Relaxed structures: Mg7ZnO8

Hydrostatic pressure was applied to Mg7ZnO8. The atoms and the lattice relaxed at each pressure.

Mg7ZnO8 (P2/m), at 1.5 GPa, relaxed in PBE (VASP):
{"group": "P2/m", "cell": {"a": 5.198, "b": 3.003, "c": 9.955, "beta": 100.03}, "sites": [["Mg", "1a", 0, 0, 0], ["Mg", "1e", 0.5, 0.5, 0], ["Mg", "1f", 0, 0.5, 0.5], ["Mg", "2m", 0.2508, 0, 0.752], ["Mg", "2n", 0.2504, 0.5, 0.2504], ["O", "2m", 0.1199, 0, 0.3732], ["O", "2m", 0.3747, 0, 0.1248], ["O", "2n", 0.125, 0.5, 0.8758], ["O", "2n", 0.3718, 0.5, 0.6289], ["Zn", "1g", 0.5, 0, 0.5]]}

Mg7ZnO8 (P2/m), at 3 GPa, relaxed in PBE (VASP):
{"group": "P2/m", "cell": {"a": 5.182, "b": 2.994, "c": 9.924, "beta": 100.03}, "sites": [["Mg", "1a", 0, 0, 0], ["Mg", "1e", 0.5, 0.5, 0], ["Mg", "1f", 0, 0.5, 0.5], ["Mg", "2m", 0.2508, 0, 0.7521], ["Mg", "2n", 0.2504, 0.5, 0.2503], ["O", "2m", 0.1198, 0, 0.3732], ["O", "2m", 0.3747, 0, 0.1248], ["O", "2n", 0.125, 0.5, 0.8758], ["O", "2n", 0.3718, 0.5, 0.629], ["Zn", "1g", 0.5, 0, 0.5]]}

Mg7ZnO8 (P2/m), at 4.5 GPa, relaxed in PBE (VASP):
{"group": "P2/m", "cell": {"a": 5.167, "b": 2.985, "c": 9.895, "beta": 100.03}, "sites": [["Mg", "1a", 0, 0, 0], ["Mg", "1e", 0.5, 0.5, 0], ["Mg", "1f", 0, 0.5, 0.5], ["Mg", "2m", 0.2508, 0, 0.7521], ["Mg", "2n", 0.2504, 0.5, 0.2503], ["O", "2m", 0.1198, 0, 0.3732], ["O", "2m", 0.3747, 0, 0.1248], ["O", "2n", 0.125, 0.5, 0.8758], ["O", "2n", 0.3717, 0.5, 0.629], ["Zn", "1g", 0.5, 0, 0.5]]}
